Relaxed structures: Ge2SbAsTe5

One point defect at a time was put into Ge2SbAsTe5: As-on-Ge antisite (site 2 of 2); Sb-on-As antisite. The perfect cell has 36 atoms. Its lattice was held, and the atoms relaxed.

A neutral As-on-Ge antisite (site 2 of 2) in Ge2SbAsTe5 (P3m1), 36-atom cell, relaxed in rev-vdW-DF2 (VASP):
{"group": "P3m1", "cell": {"a": 8.425, "c": 16.876}, "sites": [["As", "1a", 0, 0, 0.4085], ["As", "1c", "2/3", "1/3", 0.817], ["As", "3d", 0.1653, 0.3307, 0.8187], ["Ge", "1b", "1/3", "2/3", 0.6136], ["Ge", "3d", 0.3344, 0.1672, 0.6091], ["Ge", "3d", 0.5006, 0.0012, 0.4003], ["Sb", "1c", "2/3", "1/3", 0.1815], ["Sb", "3d", 0.1668, 0.3337, 0.1775], ["Te", "1a", 0, 0, 0.0723], ["Te", "1a", 0, 0, 0.7079], ["Te", "1b", "1/3", "2/3", 0.2986], ["Te", "1b", "1/3", "2/3", 0.9086], ["Te", "1c", "2/3", "1/3", 0.503], ["Te", "3d", 0.0008, 0.5004, 0.7072], ["Te", "3d", 0.1659, 0.3318, 0.502], ["Te", "3d", 0.3303, 0.1651, 0.3002], ["Te", "3d", 0.3326, 0.1663, 0.9075], ["Te", "3d", 0.5004, 0.0008, 0.0739]]}
